Relaxed structures: Hf3TiO8

In Hf3TiO8, every Ti atom was replaced by Zr or Sn. Each began in the structure of Hf3TiO8, and the atoms and the lattice relaxed within its symmetry.

Hf3TiO8 (P-43m), relaxed in r2SCAN:
{"group": "P-43m", "cell": {"a": 5.048}, "sites": [["Hf", "3c", 0, 0.5, 0.5], ["O", "4e", 0.2124, 0.2124, 0.2124], ["O", "4e", 0.2928, 0.2928, 0.7072], ["Ti", "1a", 0, 0, 0]]}

Hf3ZrO8 (P-43m), unstable to distortion according to a learned potential, relaxed in r2SCAN:
{"group": "P-43m", "cell": {"a": 5.089}, "sites": [["Hf", "3c", 0, 0.5, 0.5], ["O", "4e", 0.2304, 0.2304, 0.2304], ["O", "4e", 0.2772, 0.2772, 0.7228], ["Zr", "1a", 0, 0, 0]]}

Hf3ZrO8 (P-43m), unstable to distortion according to a learned potential, relaxed in PBEsol:
{"group": "P-43m", "cell": {"a": 5.071}, "sites": [["Hf", "3c", 0, 0.5, 0.5], ["O", "4e", 0.231, 0.231, 0.231], ["O", "4e", 0.276, 0.276, 0.724], ["Zr", "1a", 0, 0, 0]]}

Hf3SnO8 (P-43m), relaxed in r2SCAN:
{"group": "P-43m", "cell": {"a": 5.099}, "sites": [["Hf", "3c", 0, 0.5, 0.5], ["O", "4e", 0.2232, 0.2232, 0.2232], ["O", "4e", 0.2884, 0.2884, 0.7116], ["Sn", "1a", 0, 0, 0]]}

Hf3SnO8 (P-43m), relaxed in PBEsol:
{"group": "P-43m", "cell": {"a": 5.089}, "sites": [["Hf", "3c", 0, 0.5, 0.5], ["O", "4e", 0.2243, 0.2243, 0.2243], ["O", "4e", 0.2881, 0.2881, 0.7119], ["Sn", "1a", 0, 0, 0]]}
